Ga2Si2O7 (C2/m)

This crystal was modelled from In2Si2O7 (C2/m) by replacing In by Ga.

Method
PBEsol: plane-wave DFT (VASP), gave the structure
G0W0@PBEsol: many-body GW (VASP), at the PBEsol geometry
SevenNet-l3i5: machine-learned potential, relaxed for itself

Computing times, on virtual CPUs of a shared Intel Xeon server
Method | k-points | One run
PBEsol (VASP) | 5×5×6 | 2.2 min on 1 CPU
TPSS (VASP) | 5×5×6 | 4.2 min on 2 CPUs
HSE06 (VASP) | 3×3×3 | 4.3 min on 6 CPUs
G0W0@PBEsol (VASP) | 2×2×3 | 7.9 min on 8 CPUs
SevenNet-l3i5 | n/a | 1 s on 1 CPU
One run is the wall time to compute the 11-atom cell from scratch, at fixed geometry with those k-points, plus any analysis of its bands, orbitals and charges, which differs between methods.

The G0W0@PBEsol gap is rough, as its k-mesh is coarse.

Structure
The crystal is monoclinic (C2/m). Its primitive cell in extended XYZ format, in Å:
11
Lattice="-0.7152 -4.0907 -2.988 -0.7152 4.0907 -2.988 4.6842 0 -0.0088" pbc="T T T"
O 2.611 -1.374 -4.585
O 0.643 -1.374 -1.4
O 0.643 1.374 -1.4
O 2.611 1.374 -4.585
O 2.342 0 -0.004
O 0.436 0 -3.512
O 2.818 0 -2.473
Si 1.553 0 -1.396
Si 1.701 0 -4.588
Ga -0.715 1.552 -2.988
Ga -0.715 -1.552 -2.988

Ga has 6 O at 1.93 to 2.10 Å; Si has 4 O at 1.60 to 1.66 Å.

Properties
Band gap (eV): PBEsol gives 3.65, G0W0@PBEsol gives 6.03
Formation energy (eV/atom): PBEsol gives −2.415, SevenNet-l3i5 gives −2.287
Volume per atom (Å³): PBEsol gives 10.41, SevenNet-l3i5 gives 10.74
Bulk modulus (GPa): PBEsol gives 185
Harmonic-mean electron mass (m_e): PBEsol gives 0.372
Harmonic-mean hole mass (m_e): PBEsol gives 1.54

In PBEsol the gap is direct; the valence edge is mainly O p; the conduction edge is mainly Ga s and O s.

Stability
At 0 K, PBEsol finds no imaginary vibration at the zone centre, though SevenNet-l3i5 finds it unstable against strain.